Relaxed structures: GaAlSb2

In GaAlSb2, one Sb atom in 16 was replaced by As or Sn. All runs used one cell of 32 atoms, in which the atoms and the lattice relaxed.

GaAlSb2 (I-42d), relaxed in r2SCAN:
{"group": "I-42d", "cell": {"a": 6.162, "c": 12.289}, "sites": [["Al", "4b", 0, 0, 0.5], ["Ga", "4a", 0, 0, 0], ["Sb", "8d", 0.2479, 0.75, 0.125]]}

GaAlSb2 (I-42d), relaxed in r2SCAN+rVV10:
{"group": "I-42d", "cell": {"a": 6.139, "c": 12.24}, "sites": [["Al", "4b", 0, 0, 0.5], ["Ga", "4a", 0, 0, 0], ["Sb", "8d", 0.2476, 0.75, 0.125]]}

As substituting for Sb in GaAlSb2 (I-42d), 1 in 16, relaxed in r2SCAN:
32
Lattice="6.1326 -6.1327 0.0003 -6.1326 -6.1327 -0.0003 6.132 0 -12.2238" pbc="T T T"
Al 3.084 -9.18 -12.178
Ga 6.108 -6.156 -12.177
Sb 4.648 -10.735 -10.671
Sb 7.656 -7.701 -10.67
Sb 1.524 -7.627 -10.665
Sb 4.574 -4.602 -10.664
Al 9.205 -6.138 -9.17
Ga 6.126 -3.059 -9.174
Ga 6.201 -9.267 -9.088
Al 2.986 -6.052 -9.072
Sb 4.597 -7.678 -7.645
As 1.533 -4.586 -7.64
Sb 7.665 -4.585 -7.64
Sb 4.601 -1.545 -7.635
Al 0.079 -6.052 -6.208
Ga 2.997 -3.135 -6.191
Ga 3.072 -9.191 -6.106
Al 6.126 -6.138 -6.109
Sb 1.541 -7.627 -4.615
Sb -1.508 -4.602 -4.616
Sb 4.55 -4.602 -4.609
Sb 1.542 -1.569 -4.61
Al -0.019 -9.18 -3.102
Ga -3.042 -6.156 -3.103
Ga 3.053 -6.126 -3.038
Al 0.008 -3.079 -3.039
Sb 1.535 -10.747 -1.589
Sb -1.533 -7.658 -1.528
Sb 4.599 -7.655 -1.528
Sb 1.531 -4.614 -1.467
Ga 0.013 -12.258 -0.018
Al 3.058 -9.212 -0.017

As substituting for Sb in GaAlSb2 (I-42d), 1 in 16, relaxed in PBEsol:
32
Lattice="6.1153 -6.1155 0.0001 -6.1153 -6.1155 -0.0001 6.115 0 -12.1703" pbc="T T T"
Al 3.077 -9.154 -12.121
Ga 6.09 -6.14 -12.122
Sb 4.64 -10.705 -10.624
Sb 7.633 -7.681 -10.623
Sb 1.519 -7.603 -10.618
Sb 4.563 -4.59 -10.617
Al 9.18 -6.121 -9.13
Ga 6.109 -3.049 -9.135
Ga 6.185 -9.241 -9.048
Al 2.979 -6.035 -9.03
Sb 4.585 -7.659 -7.614
As 1.529 -4.567 -7.606
Sb 7.644 -4.569 -7.606
Sb 4.588 -1.544 -7.599
Al 0.078 -6.035 -6.183
Ga 2.988 -3.126 -6.165
Ga 3.064 -9.165 -6.078
Al 6.108 -6.121 -6.082
Sb 1.539 -7.603 -4.595
Sb -1.506 -4.59 -4.596
Sb 4.532 -4.59 -4.589
Sb 1.54 -1.565 -4.59
Al -0.019 -9.154 -3.092
Ga -3.033 -6.14 -3.091
Ga 3.043 -6.108 -3.022
Al 0.008 -3.072 -3.023
Sb 1.531 -10.719 -1.586
Sb -1.529 -7.635 -1.521
Sb 4.586 -7.63 -1.521
Sb 1.526 -4.604 -1.456
Ga 0.014 -12.223 -0.02
Al 3.049 -9.188 -0.019

As substituting for Sb in GaAlSb2 (I-42d), 1 in 16, relaxed in r2SCAN+rVV10:
32
Lattice="6.11 -6.1101 0.0002 -6.11 -6.1101 -0.0002 6.1096 0 -12.1754" pbc="T T T"
Al 3.074 -9.146 -12.127
Ga 6.085 -6.134 -12.127
Sb 4.635 -10.695 -10.628
Sb 7.627 -7.674 -10.627
Sb 1.518 -7.597 -10.623
Sb 4.558 -4.585 -10.622
Ga 6.179 -9.234 -9.051
Al 9.172 -6.116 -9.134
Ga 6.104 -3.047 -9.138
Al 2.975 -6.029 -9.034
Sb 4.581 -7.652 -7.616
As 1.527 -4.566 -7.61
Sb 7.637 -4.566 -7.609
Sb 4.584 -1.542 -7.603
Al 0.079 -6.029 -6.185
Ga 2.985 -3.124 -6.168
Ga 3.061 -9.157 -6.081
Al 6.103 -6.116 -6.084
Sb 1.537 -7.597 -4.597
Sb -1.504 -4.585 -4.598
Sb 4.53 -4.585 -4.591
Sb 1.538 -1.564 -4.592
Al -0.019 -9.146 -3.092
Ga -3.03 -6.134 -3.093
Ga 3.041 -6.102 -3.024
Al 0.008 -3.069 -3.025
Sb 1.53 -10.709 -1.586
Sb -1.528 -7.629 -1.522
Sb 4.582 -7.624 -1.522
Sb 1.525 -4.599 -1.458
Ga 0.014 -12.212 -0.02
Al 3.047 -9.179 -0.019

Sn substituting for Sb in GaAlSb2 (I-42d), 1 in 16, relaxed in r2SCAN:
32
Lattice="6.1397 -6.1437 -0.0004 -6.1397 -6.1437 0.0004 6.1404 0 -12.3809" pbc="T T T"
Al 3.074 -3.058 -12.363
Ga 6.128 -0.005 -12.362
Sb 4.609 -10.735 -10.833
Sb 1.526 -7.696 -10.841
Sb 7.649 -7.665 -10.833
Sb 4.632 -4.61 -10.839
Ga 6.179 -9.248 -9.277
Al 3.065 -6.139 -9.303
Al 9.214 -6.142 -9.282
Ga 6.136 -3.066 -9.275
Sb 4.613 -7.695 -7.752
Sn 1.535 -4.62 -7.738
Sb 7.675 -4.593 -7.738
Sb 4.598 -1.551 -7.725
Ga 3.075 -9.21 -6.201
Al 0.006 -6.139 -6.173
Al 6.137 -6.142 -6.194
Ga 3.031 -3.104 -6.199
Sb 1.545 -7.696 -4.635
Sb -1.561 -4.61 -4.637
Sb 4.601 -4.592 -4.643
Sb 1.561 -1.521 -4.643
Al 0.009 -9.226 -3.072
Ga -3.084 -6.127 -3.075
Ga 3.082 -6.148 -3.114
Al -0.004 -3.058 -3.113
Sb 1.538 -4.619 -1.586
Sb 1.532 -10.763 -1.509
Sb -1.535 -7.659 -1.547
Sb 4.605 -7.665 -1.548
Ga 0.014 -6.127 -0.02
Al 3.061 -3.082 -0.023

Sn substituting for Sb in GaAlSb2 (I-42d), 1 in 16, relaxed in PBEsol:
32
Lattice="6.1197 -6.1228 -0.0003 -6.1197 -6.1228 0.0003 6.1203 0 -12.3303" pbc="T T T"
Al 3.065 -3.046 -12.309
Ga 6.106 -0.006 -12.308
Sb 4.594 -10.697 -10.788
Sb 1.519 -7.67 -10.795
Sb 7.619 -7.637 -10.787
Sb 4.621 -4.595 -10.793
Al 3.054 -6.117 -9.263
Ga 6.159 -9.218 -9.238
Al 9.184 -6.122 -9.243
Ga 6.115 -3.055 -9.235
Sb 4.598 -7.672 -7.724
Sn 1.53 -4.603 -7.706
Sb 7.65 -4.575 -7.707
Sb 4.582 -1.549 -7.689
Ga 3.066 -9.178 -6.178
Al 6.116 -6.122 -6.17
Ga 3.021 -3.095 -6.175
Al 0.007 -6.117 -6.149
Sb 1.541 -7.67 -4.617
Sb -1.561 -4.595 -4.619
Sb 4.586 -4.574 -4.625
Sb 1.561 -1.515 -4.625
Al 0.011 -9.195 -3.057
Ga -3.076 -6.104 -3.06
Ga 3.074 -6.129 -3.105
Al -0.005 -3.046 -3.104
Sb 1.533 -4.606 -1.586
Sb 1.527 -10.729 -1.497
Sb -1.53 -7.63 -1.541
Sb 4.59 -7.637 -1.541
Ga 0.016 -6.104 -0.022
Al 3.049 -3.072 -0.026

Sn substituting for Sb in GaAlSb2 (I-42d), 1 in 16, relaxed in r2SCAN+rVV10:
32
Lattice="6.1154 -6.1198 -0.0002 -6.1154 -6.1198 0.0002 6.1158 0 -12.334" pbc="T T T"
Al 3.062 -3.046 -12.315
Ga 6.103 -0.005 -12.314
Sb 4.592 -10.693 -10.792
Sb 1.518 -7.667 -10.799
Sb 7.616 -7.633 -10.792
Sb 4.616 -4.592 -10.797
Al 3.052 -6.116 -9.268
Ga 6.155 -9.212 -9.243
Al 9.177 -6.118 -9.246
Ga 6.11 -3.054 -9.239
Sb 4.595 -7.667 -7.723
Sn 1.529 -4.6 -7.709
Sb 7.644 -4.573 -7.709
Sb 4.579 -1.548 -7.694
Ga 3.063 -9.174 -6.178
Al 6.112 -6.118 -6.172
Ga 3.019 -3.092 -6.175
Al 0.006 -6.116 -6.15
Sb 1.54 -7.667 -4.618
Sb -1.557 -4.592 -4.62
Sb 4.582 -4.573 -4.625
Sb 1.557 -1.514 -4.625
Al 0.01 -9.19 -3.06
Ga -3.072 -6.102 -3.062
Ga 3.071 -6.125 -3.104
Al -0.004 -3.046 -3.102
Sb 1.532 -4.603 -1.583
Sb 1.526 -10.723 -1.501
Sb -1.529 -7.627 -1.542
Sb 4.587 -7.634 -1.542
Ga 0.014 -6.102 -0.021
Al 3.048 -3.07 -0.024
